Computed properties of Sr3HfSn2O9 (Cmmm)

This crystal was modelled from Sr3HfTi2O9 (Cmmm; itself made from SrTiO3 by substitution) by replacing Ti by Sn.

Method
r2SCAN: meta-GGA DFT (VASP), gave the structure
PBEsol: plane-wave DFT (VASP), relaxed for itself
SevenNet-0: machine-learned potential, relaxed for itself

Computing times, on virtual CPUs of a shared server
Method | k-points | One run
r2SCAN (VASP) | 5×5×7 | not given
r2SCAN (GPAW) | 5×5×7 | 48 min on 8 CPUs
PBEsol (VASP) | 5×5×7 | not given
SevenNet-0 | n/a | under 1 s on 1 CPU
One run is the wall time to compute the 15-atom cell from scratch, at fixed geometry with those k-points, plus any analysis of its bands, orbitals and charges, which differs between methods.

A machine-learned potential finds that this structure, once disturbed, distorts and gains at least 17 meV per atom.

Structure
Orthorhombic, Cmmm (No. 65), with a = 5.762 Å, b = 17.286 Å, c = 4.090 Å
O 4i (0, 0.1673, 0), 8q (0.249, 0.0835, 1/2), 4f (1/4, 1/4, 1/2), 2b (0, 1/2, 0)
Sn 4j (0, 0.1666, 1/2)
Sr 2a (0, 0, 0), 4i (0, 0.3315, 0)
Hf 2c (0, 1/2, 1/2)

Hf has 6 O at 2.04 Å; Sn has 6 O at 2.03 to 2.04 Å.

Stability
At 0 K, SevenNet-0 finds it unstable, with imaginary vibration at the zone centre (down to 111i cm⁻¹).

Properties
Band gap (eV): r2SCAN gives 3.37, PBEsol gives 2.57
Formation energy (eV/atom): r2SCAN gives −2.904, PBEsol gives −2.708, SevenNet-0 gives −2.625
Volume per atom (Å³): r2SCAN gives 13.58, PBEsol gives 13.53, SevenNet-0 gives 14.02
Harmonic-mean electron mass (m_e): r2SCAN gives 0.321, PBEsol gives 0.299

In r2SCAN the gap is indirect; the valence edge is mainly O p; the conduction edge is mainly Sn s and O s.